Relaxed structures: Ta2Si

One point defect at a time was put into Ta2Si: Si vacancy; Ta vacancy; H interstitial. The perfect cell has 24 atoms. Its lattice was held, and the atoms relaxed.

A neutral Si vacancy in Ta2Si (I4/mcm), 24-atom cell, relaxed in PBEsol (GPAW):
{"group": "I422", "cell": {"a": 8.688, "c": 10.088}, "sites": [["Si", "2a", 0, 0, 0], ["Si", "4c", 0, 0.5, 0], ["Si", "4d", 0, 0.5, 0.25], ["Si", "4e", 0, 0, 0.2558], ["Ta", "16k", 0.0875, 0.244, 0.62], ["Ta", "16k", 0.0887, 0.2485, 0.1254]]}

A neutral Ta vacancy in Ta2Si (I4/mcm), 24-atom cell, relaxed in PBEsol (GPAW):
{"group": "Imm2", "cell": {"a": 8.688, "b": 10.088, "c": 8.688}, "sites": [["Si", "8e", 0.2415, 0.1216, 0.7558], ["Si", "8e", 0.2484, 0.1253, 0.248], ["Ta", "2a", 0, 0, 0.1422], ["Ta", "2b", 0, 0.5, 0.1646], ["Ta", "2b", 0, 0.5, 0.8367], ["Ta", "4c", 0.1567, 0.5, 0.5034], ["Ta", "4c", 0.1625, 0, 0.4978], ["Ta", "4d", 0, 0.2483, 0.6627], ["Ta", "4d", 0, 0.2495, 0.3347], ["Ta", "8e", 0.161, 0.2534, 0.0018]]}

A neutral H interstitial in Ta2Si (I4/mcm), 24-atom cell, relaxed in PBEsol (GPAW):
25
Lattice="-6.1435 0 5.044 0 -6.1435 -5.044 0 -6.1435 5.044" pbc="T T T"
Si -0.025 -6.149 -3.774
Ta -2.077 -7.138 -2.511
Ta -0.999 -4.07 -2.522
Ta -1.008 -8.207 0.004
Ta -4.096 -7.183 -0.013
Ta -2.032 -5.119 -0.013
Ta -1.006 -2.066 -0.008
H -3.813 -5.403 0.597
Si -3.069 -9.215 1.266
Si 0 -6.147 1.266
Si -3.066 -3.046 1.27
Ta -5.144 -8.213 2.522
Ta -2.07 -7.145 2.534
Ta -1.002 -4.071 2.522
Ta -5.146 -2.073 2.522
Ta -4.079 -5.137 2.556
Si -3.075 -9.213 3.782
Si -6.143 -6.145 3.785
Si -0.002 -6.141 3.782
Si -3.07 -3.073 3.785
Ta -5.156 -10.202 5.032
Ta -4.076 -7.144 5.042
Ta -2.071 -5.139 5.042
Ta -5.144 -4.071 5.053
Ta -4.076 -5.14 7.553
